Relaxed structures: Mn5Ga6

Films of Mn5Ga6 with (001) faces were cut to different thicknesses. Each has the bulk's composition, and bare surfaces. The in-plane lattice was held at the bulk's, and all atoms relaxed.

The (001) surface of Mn5Ga6 (Immm), 5.9 Å film, spin-polarized, relaxed in r2SCAN:
11
Lattice="6.2835 0 0 0 4.155 0 0 0 17.5404" pbc="T T F"
Mn 0 0 6.345
Ga 1.536 2.077 6.609
Ga 4.747 2.077 6.609
Mn 3.142 0 6.83
Ga 1.295 0 8.77
Ga 4.989 0 8.77
Mn 3.142 2.077 8.77
Mn 3.142 0 10.71
Ga 1.536 2.077 10.931
Ga 4.747 2.077 10.931
Mn 0 0 11.195

The (001) surface of Mn5Ga6 (Immm), 5.9 Å film, spin-polarized, relaxed in PBEsol:
11
Lattice="6.1542 0 0 0 4.0427 0 0 0 17.5404" pbc="T T F"
Mn 0 0 6.531
Ga 1.581 2.021 6.579
Ga 4.574 2.021 6.579
Mn 3.077 0 7.076
Ga 1.302 0 8.77
Ga 4.852 0 8.77
Mn 3.077 2.021 8.77
Mn 3.077 0 10.465
Mn 0 0 11.01
Ga 1.581 2.021 10.961
Ga 4.574 2.021 10.961

The (001) surface of Mn5Ga6 (Immm), 17.7 Å film, spin-polarized, relaxed in r2SCAN:
33
Lattice="6.2835 0 0 0 4.155 0 0 0 29.3158" pbc="T T F"
Mn 0 0 6.104
Ga 1.571 2.077 6.284
Ga 4.713 2.077 6.284
Mn 3.142 0 6.57
Ga 1.317 0 8.474
Ga 4.967 0 8.474
Mn 3.142 2.077 8.486
Mn 3.142 0 10.447
Ga 1.436 2.077 10.404
Ga 4.847 2.077 10.404
Mn 0 0 10.786
Mn 3.142 2.077 12.386
Ga 1.697 0 12.736
Ga 4.586 0 12.736
Mn 0 2.077 12.728
Mn 0 0 14.658
Ga 1.805 2.077 14.658
Ga 4.478 2.077 14.658
Ga 1.697 0 16.58
Ga 4.586 0 16.58
Mn 0 2.077 16.588
Mn 3.142 2.077 16.93
Mn 0 0 18.53
Mn 3.142 0 18.868
Ga 1.436 2.077 18.912
Ga 4.847 2.077 18.912
Ga 1.317 0 20.842
Ga 4.967 0 20.842
Mn 3.142 2.077 20.829
Mn 3.142 0 22.746
Ga 1.571 2.077 23.032
Ga 4.713 2.077 23.032
Mn 0 0 23.212

The (001) surface of Mn5Ga6 (Immm), 17.7 Å film, spin-polarized, relaxed in PBEsol:
33
Lattice="6.1542 0 0 0 4.0427 0 0 0 29.3158" pbc="T T F"
Mn 0 0 6.444
Ga 1.562 2.021 6.597
Ga 4.592 2.021 6.597
Mn 3.077 0 7.042
Ga 1.304 0 8.739
Ga 4.85 0 8.739
Mn 3.077 2.021 8.772
Mn 3.077 0 10.608
Ga 1.4 2.021 10.593
Ga 4.754 2.021 10.593
Mn 0 0 11.005
Mn 3.077 2.021 12.402
Ga 1.674 0 12.842
Ga 4.48 0 12.842
Mn 0 2.021 12.823
Mn 0 0 14.658
Ga 1.769 2.021 14.658
Ga 4.385 2.021 14.658
Ga 1.674 0 16.474
Ga 4.48 0 16.474
Mn 0 2.021 16.492
Mn 3.077 2.021 16.914
Mn 0 0 18.311
Mn 3.077 0 18.708
Ga 1.4 2.021 18.723
Ga 4.754 2.021 18.723
Mn 3.077 2.021 20.544
Ga 1.304 0 20.577
Ga 4.85 0 20.577
Mn 3.077 0 22.274
Ga 1.562 2.021 22.718
Ga 4.592 2.021 22.718
Mn 0 0 22.872
